Relaxed structures: ZrPtSi

One point defect at a time was put into ZrPtSi: Cu interstitial; Li interstitial. The perfect cell has 24 atoms. Its lattice was held, and the atoms relaxed.

A neutral Cu interstitial in ZrPtSi (F-43m), 24-atom cell, relaxed in PBEsol (GPAW):
{"group": "F-43m", "cell": {"a": 12.136}, "sites": [["Cu", "4d", 0.25, 0.25, 0.75], ["Pt", "4a", 0, 0, 0], ["Pt", "4b", 0, 0, 0.5], ["Pt", "24g", 0.0019, 0.25, 0.25], ["Si", "16e", 0.1261, 0.1261, 0.8739], ["Si", "16e", 0.1263, 0.1263, 0.3737], ["Zr", "16e", 0.1225, 0.1225, 0.6225], ["Zr", "16e", 0.1243, 0.1243, 0.1243]]}

A neutral Li interstitial in ZrPtSi (F-43m), 24-atom cell, spin-polarized, relaxed in PBEsol (GPAW):
{"group": "F-43m", "cell": {"a": 12.136}, "sites": [["Li", "4d", 0.25, 0.25, 0.75], ["Pt", "4a", 0, 0, 0], ["Pt", "4b", 0, 0, 0.5], ["Pt", "24g", 0.0027, 0.25, 0.75], ["Si", "16e", 0.1236, 0.1236, 0.8764], ["Si", "16e", 0.127, 0.127, 0.373], ["Zr", "16e", 0.1216, 0.1216, 0.6216], ["Zr", "16e", 0.1256, 0.1256, 0.1256]]}
